Relaxed structures: Mg2SiTe4

In Mg2SiTe4, one Te atom in 20 was replaced by As or Sb. All runs used one cell of 35 atoms, in which the atoms and the lattice relaxed.

As substituting for Te in Mg2SiTe4 (I-42m), 1 in 20, spin-polarized, relaxed in HSE06:
35
Lattice="-0.0047 0.004 11.0304 -9.9205 3.2877 -5.5099 -3.3322 -9.9338 5.5131" pbc="T T T"
Mg -9.916 0.007 -2.735
Te -5.068 1.509 -1.251
Te -8.167 -1.579 -1.218
Si -6.603 -0.034 -0.004
Te -8.187 -5.102 1.239
Te -5.053 -1.587 1.214
Te -8.139 1.518 1.235
Mg -3.298 -0.016 2.732
Mg -9.973 -6.641 2.781
Mg -6.614 -3.336 2.751
Mg -9.925 -0.018 2.757
Te -11.526 -4.881 4.342
Te -4.82 -4.873 4.251
Te -8.385 -1.796 4.281
Te -1.748 -1.723 4.336
Si -9.933 -3.329 5.524
Si -3.305 -3.318 5.507
Te -4.879 -8.38 6.716
Te -8.381 -4.889 6.733
Te -1.755 -4.867 6.732
Te -11.462 -1.75 6.733
Te -4.886 -1.799 6.725
Te -8.382 1.754 6.723
Mg -3.309 0 8.167
Mg -9.916 -6.657 8.284
Mg -3.322 -6.623 8.253
Mg -6.622 -3.354 8.29
Te -8.158 -8.211 9.825
Te -11.708 -5.088 9.766
Te -5.075 -5.113 9.835
Te -1.563 -1.527 9.765
Si -6.62 -6.664 11.073
As -5.354 -7.918 12.574
Mg -3.323 -6.641 13.673
Si -3.34 -9.92 16.506

As substituting for Te in Mg2SiTe4 (I-42m), 1 in 20, spin-polarized, relaxed in PBEsol:
35
Lattice="0.0045 -0.0044 10.7719 -9.8622 3.2676 -5.3915 -3.3111 -9.8786 5.3886" pbc="T T T"
Mg -9.848 0.026 -2.646
Te -4.985 1.526 -1.217
Te -8.155 -1.611 -1.141
Si -6.544 -0.039 -0.015
Te -4.969 -1.624 1.138
Te -8.193 -5.036 1.166
Te -8.109 1.547 1.151
Mg -9.925 -6.596 2.733
Mg -6.572 -3.325 2.669
Mg -9.859 -0.021 2.667
Mg -3.271 -0.019 2.667
Te -4.819 -4.899 4.162
Te -8.292 -1.75 4.201
Te -11.509 -4.882 4.301
Te -1.704 -1.661 4.305
Si -9.868 -3.302 5.394
Si -3.293 -3.311 5.373
Te -4.89 -8.29 6.521
Te -8.286 -4.907 6.518
Te -1.709 -4.882 6.533
Te -4.919 -1.776 6.519
Te -11.41 -1.684 6.542
Te -8.289 1.707 6.525
Mg -3.274 -0.037 7.93
Mg -9.839 -6.625 8.09
Mg -3.304 -6.587 8.066
Mg -6.585 -3.362 8.107
Te -8.144 -8.215 9.638
Te -11.586 -5.026 9.57
Te -1.58 -1.563 9.568
Te -5.006 -5.057 9.662
Si -6.575 -6.647 10.833
As -5.278 -7.927 12.265
Mg -3.275 -6.628 13.316
Si -3.311 -9.867 16.12

As substituting for Te in Mg2SiTe4 (I-42m), 1 in 20, spin-polarized, relaxed in r2SCAN:
35
Lattice="-0.0017 0.0008 11.0335 -9.9221 3.2908 -5.5151 -3.3289 -9.9344 5.5166" pbc="T T T"
Mg -9.915 0.012 -2.731
Te -5.061 1.515 -1.261
Te -8.172 -1.585 -1.221
Si -6.597 -0.036 -0.007
Te -5.041 -1.596 1.216
Te -8.138 1.521 1.237
Te -8.187 -5.101 1.251
Mg -3.295 -0.016 2.735
Mg -9.978 -6.64 2.787
Mg -6.612 -3.332 2.754
Mg -9.925 -0.018 2.753
Te -4.824 -4.878 4.249
Te -11.54 -4.886 4.347
Te -8.381 -1.789 4.279
Te -1.737 -1.71 4.344
Si -9.935 -3.326 5.527
Si -3.302 -3.319 5.511
Te -4.883 -8.373 6.72
Te -8.372 -4.896 6.732
Te -1.747 -4.876 6.736
Te -4.889 -1.794 6.731
Te -11.467 -1.741 6.743
Te -8.376 1.748 6.723
Mg -3.299 0.005 8.157
Mg -9.91 -6.656 8.286
Mg -3.322 -6.625 8.258
Mg -6.621 -3.357 8.289
Te -8.16 -8.217 9.825
Te -11.698 -5.081 9.762
Te -5.068 -5.107 9.834
Te -1.567 -1.533 9.758
Si -6.61 -6.671 11.078
As -5.338 -7.929 12.565
Mg -3.325 -6.651 13.672
Si -3.334 -9.923 16.51

Sb substituting for Te in Mg2SiTe4 (I-42m), 1 in 20, spin-polarized, relaxed in HSE06:
35
Lattice="0.0249 -0.0277 11.0882 -9.9546 3.2862 -5.5766 -3.352 -9.9821 5.5625" pbc="T T T"
Mg -9.945 0.009 -2.768
Te -8.214 -1.587 -1.242
Te -5.103 1.494 -1.249
Si -6.656 -0.042 -0.017
Te -8.221 -5.135 1.229
Te -5.097 -1.592 1.2
Te -8.202 1.509 1.21
Mg -6.621 -3.391 2.731
Mg -9.944 -0.064 2.745
Mg -3.319 -0.031 2.715
Mg -9.984 -6.684 2.785
Te -11.549 -4.9 4.319
Te -4.822 -4.896 4.277
Te -8.395 -1.844 4.26
Te -1.783 -1.734 4.347
Si -9.952 -3.361 5.513
Si -3.33 -3.326 5.54
Te -8.421 -4.933 6.733
Te -11.457 -1.775 6.745
Te -4.885 -8.438 6.781
Te -1.776 -4.87 6.773
Te -4.925 -1.819 6.752
Te -8.364 1.719 6.762
Mg -9.961 -6.713 8.274
Mg -3.33 -6.651 8.292
Mg -6.664 -3.394 8.29
Mg -3.34 -0.163 8.329
Te -8.205 -8.249 9.815
Te -5.115 -5.138 9.833
Te -11.678 -5.181 9.875
Te -1.51 -1.611 9.904
Si -13.261 -6.725 11.072
Si -6.651 -6.711 11.058
Sb -5.215 -8.134 12.598
Mg -3.175 -6.665 13.856

Sb substituting for Te in Mg2SiTe4 (I-42m), 1 in 20, spin-polarized, relaxed in PBEsol:
35
Lattice="0.0351 -0.0396 10.8357 -9.8924 3.2661 -5.4625 -3.3272 -9.9181 5.4436" pbc="T T T"
Mg -9.878 0.026 -2.686
Te -8.2 -1.614 -1.169
Te -5.018 1.521 -1.203
Si -6.601 -0.04 -0.027
Te -5.016 -1.623 1.121
Te -8.179 1.546 1.126
Te -8.212 -5.07 1.163
Mg -3.292 -0.031 2.644
Mg -9.926 -6.635 2.737
Mg -6.572 -3.376 2.652
Mg -9.874 -0.066 2.657
Te -4.821 -4.916 4.193
Te -8.3 -1.797 4.182
Te -11.527 -4.901 4.275
Te -1.739 -1.666 4.312
Si -9.885 -3.334 5.385
Si -3.318 -3.308 5.41
Te -8.321 -4.946 6.523
Te -4.89 -8.338 6.589
Te -1.729 -4.878 6.575
Te -4.955 -1.782 6.552
Te -11.408 -1.713 6.558
Te -8.265 1.664 6.569
Mg -9.878 -6.674 8.082
Mg -3.306 -6.607 8.11
Mg -6.619 -3.396 8.109
Mg -3.308 -0.197 8.119
Te -8.185 -8.247 9.634
Te -11.543 -5.115 9.693
Te -5.039 -5.078 9.667
Te -1.526 -1.651 9.722
Si -13.162 -6.688 10.814
Si -6.592 -6.697 10.827
Sb -5.109 -8.171 12.265
Mg -3.127 -6.652 13.522

Sb substituting for Te in Mg2SiTe4 (I-42m), 1 in 20, spin-polarized, relaxed in r2SCAN:
35
Lattice="0.0272 -0.0299 11.087 -9.9579 3.289 -5.5786 -3.3506 -9.9853 5.5632" pbc="T T T"
Mg -9.946 0.01 -2.767
Te -5.096 1.501 -1.256
Te -8.222 -1.594 -1.243
Si -6.654 -0.043 -0.018
Te -8.223 -5.135 1.239
Te -5.089 -1.599 1.203
Te -8.206 1.517 1.21
Mg -6.62 -3.389 2.733
Mg -9.946 -0.062 2.741
Mg -3.319 -0.03 2.716
Mg -9.989 -6.687 2.787
Te -11.563 -4.908 4.317
Te -4.829 -4.904 4.274
Te -8.393 -1.837 4.256
Te -1.774 -1.725 4.347
Si -9.956 -3.361 5.513
Si -3.329 -3.327 5.54
Te -8.415 -4.941 6.731
Te -11.466 -1.769 6.75
Te -4.892 -8.433 6.782
Te -1.769 -4.878 6.776
Te -4.933 -1.813 6.753
Te -8.359 1.712 6.761
Mg -9.96 -6.714 8.273
Mg -3.33 -6.653 8.293
Mg -6.665 -3.396 8.287
Mg -3.336 -0.161 8.32
Te -8.211 -8.257 9.811
Te -5.108 -5.132 9.829
Te -11.67 -5.174 9.872
Te -1.516 -1.617 9.896
Si -13.261 -6.727 11.068
Si -6.645 -6.717 11.059
Sb -5.197 -8.152 12.583
Mg -3.175 -6.673 13.854
